Relaxed structures: HfZrCN

In HfZrCN, every Zr atom was replaced by Ti, V or Ta. Each began in the structure of HfZrCN, and the atoms and the lattice relaxed within its symmetry.

HfTiCN (R3m), relaxed in LDA (VASP):
{"group": "R3m", "cell": {"a": 3.104, "c": 15.148}, "sites": [["C", "3a", 0, 0, 0.7543], ["Hf", "3a", 0, 0, 0.0001], ["N", "3a", 0, 0, 0.2467], ["Ti", "3a", 0, 0, 0.4989]]}

HfTaCN (R3m), relaxed in r2SCAN (VASP):
{"group": "R3m", "cell": {"a": 3.178, "c": 15.664}, "sites": [["C", "3a", 0, 0, 0.7521], ["Hf", "3a", 0, 0, 0.0029], ["N", "3a", 0, 0, 0.2488], ["Ta", "3a", 0, 0, 0.4962]]}

HfTaCN (R3m), held on the lattice of HfZrCN, relaxed in r2SCAN (VASP):
{"group": "R3m", "cell": {"a": 3.259, "c": 16.016}, "sites": [["C", "3a", 0, 0, 0.7523], ["Hf", "3a", 0, 0, 0.0037], ["N", "3a", 0, 0, 0.2487], ["Ta", "3a", 0, 0, 0.4952]]}

HfTaCN (R3m), held on the lattice of HfZrCN, relaxed in LDA (VASP):
{"group": "R3m", "cell": {"a": 3.223, "c": 15.804}, "sites": [["C", "3a", 0, 0, 0.2476], ["Hf", "3a", 0, 0, 0.9972], ["N", "3a", 0, 0, 0.7516], ["Ta", "3a", 0, 0, 0.5036]]}
